Trigonal CdSc2O from first principles

CdSc2O was built from MgSc2O (R-3m) by replacing Mg by Cd.

We optimised the atoms and lattice with plane-wave r2SCAN in our DFT code, keeping the symmetry. We then ran RPA@r2SCAN (VASP) on the result. For comparison we relaxed it with the hybrid HSE06 (our DFT code) and PBEsol (our DFT code).

Computing times, on virtual CPUs of a shared AMD EPYC server
Method | k-points | One run
r2SCAN (our DFT code) | 14×14×14 | 72 s on 1 CPU
r2SCAN (VASP) | 14×14×14 | not given
PBEsol (our DFT code) | 14×14×14 | 51 s on 1 CPU
r2SCAN (our DFT code, second run) | 14×14×14 | 42 s on 1 CPU
HISS (our DFT code) | 13×13×13 | 46 s on 12 CPUs
HSE06 (our DFT code) | 13×13×13 | 44 s on 12 CPUs
RPA@r2SCAN (VASP) | n/a | not given
One run is the wall time to compute the 4-atom cell from scratch, at fixed geometry with those k-points, plus any analysis of its bands, orbitals and charges, which differs between methods. The RPA's time for a cell covers about twenty starts of its program, on the primitive cell and several k-meshes, which count as one run.

The RPA's numerical error is about 5 meV per atom in a crystal with a clear gap and 15 in one without, or at times three times that, so it doesn't resolve smaller differences. HSE06 tends to make a metal's bands too wide and its moments too large, so a GGA is often nearer to measurement. The density of states is a broadened average over interpolated bands, and can be 20% or more from the value at the Fermi level itself.

data_CdSc2O
_symmetry_space_group_name_H-M 'R-3m'
_symmetry_Int_Tables_number 166
_cell_length_a 3.237
_cell_length_b 3.237
_cell_length_c 21.956
_cell_angle_alpha 90
_cell_angle_beta 90
_cell_angle_gamma 120
loop_
_atom_site_label
_atom_site_fract_x
_atom_site_fract_y
_atom_site_fract_z
O1 0 0 0.5
Cd1 0 0 0
Sc1 0 0 0.2219

At 0 K, PBEsol finds no imaginary vibration at the zone centre.

Property | Method and value
Formation energy (eV/atom) | r2SCAN gives −1.701, HSE06 gives −1.610, PBEsol gives −1.655, RPA@r2SCAN gives −1.633
Volume per atom (Å³) | r2SCAN gives 16.61, HSE06 gives 16.66, PBEsol gives 16.16
Bulk modulus (GPa) | PBEsol gives 103
Density of states within 0.4 eV of E_F (states/eV per atom) | r2SCAN gives 0.55, HSE06 gives 0.44, PBEsol gives 0.59
Shear modulus (GPa) | PBEsol gives 50
Debye temperature from elasticity (K) | PBEsol gives 393

It has no band gap in r2SCAN, and the states at the Fermi level are mainly Sc d. It has none in HISS or HSE06 either. The machine-learned potential SevenNet-l3i5 disagrees on the bulk modulus, giving 149 GPa.